HfTa5Ti4Si6 (Amm2)

HfTa5Ti4Si6 was built from HfZr5Ti4Si6 (Amm2; itself made from Zr3Ti2Si3 by substitution) by replacing Zr by Ta.

How was it computed?
Structure relaxed by PBE in the program Quantum ESPRESSO. Relaxed separately: the machine-learned potential SevenNet-l3i5.

Computing times, on virtual CPUs of a shared server
Method | k-points | One run
PBE (Quantum ESPRESSO) | 6×5×5 | 4.4 min on 16 CPUs
r2SCAN (VASP) | 6×5×5 | not given
SevenNet-l3i5 | n/a | 1.1 s on 1 CPU
One run is the wall time to compute the 16-atom cell from scratch, at fixed geometry with those k-points, plus any analysis of its bands, orbitals and charges, which differs between methods.

The density of states is a broadened average over interpolated bands, and can be 20% or more from the value at the Fermi level itself.

What does the calculation predict?
Property | PBE | SevenNet-l3i5
Formation energy (eV/atom) | −0.680 | −0.725
Volume per atom (Å³) | 15.78 | 15.78
Bulk modulus (GPa) | n/a | 179
Density of states within 0.4 eV of E_F (states/eV per atom) | 0.66 | n/a

It has no band gap in PBE, and the states at the Fermi level are mainly Ta d and Ti d.

What is known of its stability?
At 0 K, SevenNet-l3i5 finds no imaginary vibration in a supercell of 32 atoms.

Where are the atoms?
The crystal is orthorhombic (Amm2). Its primitive cell in extended XYZ format, in Å:
16
Lattice="-5.1118 0 0 0 -6.6974 3.6885 0 6.6974 3.6885" pbc="T T T"
Si 0 0 4.435
Si 0 4.02 5.141
Si 0 -4.02 5.141
Si -2.556 0 2.968
Si -2.556 -4.016 2.221
Si -2.556 4.016 2.221
Ti -1.275 2.21 3.694
Ti -1.275 -2.21 3.694
Ti -3.837 -2.21 3.694
Ti -3.837 2.21 3.694
Ta 0 1.72 6.41
Ta 0 -1.72 6.41
Ta -2.556 0 5.836
Ta -2.556 4.998 4.616
Ta -2.556 -4.998 4.616
Hf 0 0 1.602